Relaxed structures: CaBe2Ge2

Films of CaBe2Ge2 with (100) faces were cut to different thicknesses. Each has the bulk's composition, and bare surfaces. The in-plane lattice was held at the bulk's, and all atoms relaxed.

The (100) surface of CaBe2Ge2 (P4/nmm), 4.0 Å film, relaxed in PBE (GPAW):
10
Lattice="4.033 0 0 0 9.9089 0 0 0 15.0165" pbc="T T F"
Ge 2.017 9.882 6.299
Ca 0 2.2 6.45
Ge 0 6.426 6.55
Be 0 8.69 6.557
Be 2.017 5.198 7.034
Be 0 4.711 7.983
Be 2.017 1.219 8.459
Ge 2.017 3.483 8.466
Ca 2.017 7.708 8.567
Ge 0 0.027 8.718
